Relaxed structures: GeSi3

In GeSi3, every Ge atom was replaced by C or Sn. Each began in the structure of GeSi3, and the atoms and the lattice relaxed within its symmetry.

GeSi3 (R3m), relaxed in r2SCAN (our DFT code):
{"group": "R3m", "cell": {"a": 3.885, "c": 19.027}, "sites": [["Ge", "3a", 0, 0, 0.75], ["Si", "3a", 0, 0, 0.1263], ["Si", "3a", 0, 0, 0.25], ["Si", "3a", 0, 0, 0.6237]]}

GeSi3 (R3m), relaxed in LDA (VASP):
{"group": "R3m", "cell": {"a": 3.868, "c": 18.941}, "sites": [["Ge", "3a", 0, 0, 0.25], ["Si", "3a", 0, 0, 0.3765], ["Si", "3a", 0, 0, 0.75], ["Si", "3a", 0, 0, 0.8735]]}

GeSi3 (R3m), relaxed in MS-PBEl (VASP):
{"group": "R3m", "cell": {"a": 3.893, "c": 19.081}, "sites": [["Ge", "3a", 0, 0, 0.7499], ["Si", "3a", 0, 0, 0.1263], ["Si", "3a", 0, 0, 0.25], ["Si", "3a", 0, 0, 0.6237]]}

GeSi3 (R3m), relaxed in r2SCAN50 (VASP):
{"group": "R3m", "cell": {"a": 3.846, "c": 18.871}, "sites": [["Ge", "3a", 0, 0, 0.75], ["Si", "3a", 0, 0, 0.1263], ["Si", "3a", 0, 0, 0.25], ["Si", "3a", 0, 0, 0.6238]]}

CSi3 (R3m), relaxed in r2SCAN (our DFT code):
{"group": "R3m", "cell": {"a": 3.395, "c": 17.622}, "sites": [["C", "3a", 0, 0, 0.749], ["Si", "3a", 0, 0, 0.1138], ["Si", "3a", 0, 0, 0.2466], ["Si", "3a", 0, 0, 0.6406]]}

CSi3 (R3m), relaxed in LDA (VASP):
{"group": "R3m", "cell": {"a": 3.326, "c": 17.76}, "sites": [["C", "3a", 0, 0, 0.2507], ["Si", "3a", 0, 0, 0.3575], ["Si", "3a", 0, 0, 0.7552], ["Si", "3a", 0, 0, 0.8866]]}

CSi3 (R3m), relaxed in MS-PBEl (VASP):
{"group": "R3m", "cell": {"a": 3.416, "c": 17.615}, "sites": [["C", "3a", 0, 0, 0.7489], ["Si", "3a", 0, 0, 0.1139], ["Si", "3a", 0, 0, 0.247], ["Si", "3a", 0, 0, 0.6402]]}

SnSi3 (R3m), relaxed in r2SCAN (our DFT code):
{"group": "R3m", "cell": {"a": 4.046, "c": 19.918}, "sites": [["Si", "3a", 0, 0, 0.3811], ["Si", "3a", 0, 0, 0.7504], ["Si", "3a", 0, 0, 0.8681], ["Sn", "3a", 0, 0, 0.2504]]}

SnSi3 (R3m), relaxed in LDA (VASP):
{"group": "R3m", "cell": {"a": 4.021, "c": 19.814}, "sites": [["Si", "3a", 0, 0, 0.1322], ["Si", "3a", 0, 0, 0.2499], ["Si", "3a", 0, 0, 0.6186], ["Sn", "3a", 0, 0, 0.7493]]}

SnSi3 (R3m), relaxed in MS-PBEl (VASP):
{"group": "R3m", "cell": {"a": 4.052, "c": 19.993}, "sites": [["Si", "3a", 0, 0, 0.1321], ["Si", "3a", 0, 0, 0.2497], ["Si", "3a", 0, 0, 0.6188], ["Sn", "3a", 0, 0, 0.7494]]}

SnSi3 (R3m), relaxed in r2SCAN50 (VASP):
{"group": "R3m", "cell": {"a": 4.0, "c": 19.725}, "sites": [["Si", "3a", 0, 0, 0.3808], ["Si", "3a", 0, 0, 0.7503], ["Si", "3a", 0, 0, 0.8684], ["Sn", "3a", 0, 0, 0.2504]]}

SnSi3 (R3m), held on the lattice of GeSi3, relaxed in r2SCAN (our DFT code):
{"group": "R3m", "cell": {"a": 3.885, "c": 19.025}, "sites": [["Si", "3a", 0, 0, 0.1324], ["Si", "3a", 0, 0, 0.2509], ["Si", "3a", 0, 0, 0.618], ["Sn", "3a", 0, 0, 0.7487]]}

SnSi3 (R3m), held on the lattice of GeSi3, relaxed in LDA (VASP):
{"group": "R3m", "cell": {"a": 3.868, "c": 18.938}, "sites": [["Si", "3a", 0, 0, 0.1329], ["Si", "3a", 0, 0, 0.2514], ["Si", "3a", 0, 0, 0.6175], ["Sn", "3a", 0, 0, 0.7482]]}

SnSi3 (R3m), held on the lattice of GeSi3, relaxed in MS-PBEl (VASP):
{"group": "R3m", "cell": {"a": 3.893, "c": 19.079}, "sites": [["Si", "3a", 0, 0, 0.382], ["Si", "3a", 0, 0, 0.7491], ["Si", "3a", 0, 0, 0.8676], ["Sn", "3a", 0, 0, 0.2514]]}
